ErNi2Al3 (P6/mmm)

The starting structure is Materials Project mp-13490.

Method
VASP relaxed the atoms and the lattice in PBE, with PBE PAW potentials (Al, Ni_pv, Er_3), a 520 eV cutoff, Gaussian smearing of 0.1 eV and 4×4×7 k-points along the computed cell's own vectors. The spins are collinear and spin–orbit coupling is left out, so no moment has an orbital part. An atom's moment is the part within a sphere round it, so the atoms' moments needn't add up to the cell's.

Computing times, on virtual CPUs of a shared server
Method | k-points | Work | Runs | Total CPU time
PBE (VASP) | 4×4×7 | 1 cell of 18 atoms, relaxed | 5 | 2.9 h
A total includes any relaxation, mostly from another method's geometry, and further runs for band edges, spin states, other properties or references, whose cells and meshes can differ.

The 4f electrons of Er are frozen in the core, as in Er³⁺, so no computed moment includes theirs. By Hund's rules the free ion has 9 μB, from spin and orbit together, and a crystal's field can lower that. The PBE formation energy is against the pure elements, each relaxed by the same method, and has no fitted corrections. In a test on known compounds, such values lay typically 0.05 eV per atom from measured enthalpies, and over 0.18 in one case of ten. It doesn't show whether the crystal is stable against other compounds.

Structure
The crystal is hexagonal (P6/mmm). Its 18-atom cell in fractional coordinates:
a, b, c = 8.972, 8.972, 4.058 Å; α, β, γ = 90°, 90°, 120°
Al 0.5 0 0.5
Al 0 0.5 0.5
Al 0.5 0.5 0.5
Al 0.2971 0 0
Al 0.2971 0.2971 0
Al 0 0.7029 0
Al 0 0.2971 0
Al 0.7029 0.7029 0
Al 0.7029 0 0
Ni 0.8183 0.6366 0.5
Ni 0.6366 0.8183 0.5
Ni 0.1817 0.8183 0.5
Ni 0.1817 0.3634 0.5
Ni 0.8183 0.1817 0.5
Ni 0.3634 0.1817 0.5
Er 0.6667 0.3333 0
Er 0.3333 0.6667 0
Er 0 0 0.5

Spin moments in μB, without the 4f electrons of Er, in the same order of atoms:
PBE: 0.00 0.00 0.00 0.00 0.00 0.00 0.00 0.00 0.00 0.00 0.00 0.00 0.00 0.00 0.00 0.00 0.00 0.00

Results
Net spin moment of the 18-atom cell, without the 4f electrons of Er: PBE gives 0.00 μB
Formation energy: PBE gives −0.660 eV/atom
Volume: PBE gives 15.71 Å³ per atom

In PBE the state given has no atom with a moment of 0.1 μB or more, and no gap or one of under 0.1 eV. Its spins started with sizes of 1.5 μB on Ni. The crystal was first relaxed from a start with parallel spins, and two other patterns of signs were then tried at that geometry. Both ended with much the same moments as the first. An order that wasn't tried may lie lower. The relaxation kept the symmetry of the atoms and their starting spins. Any distortions of under 0.02 Å were then averaged out.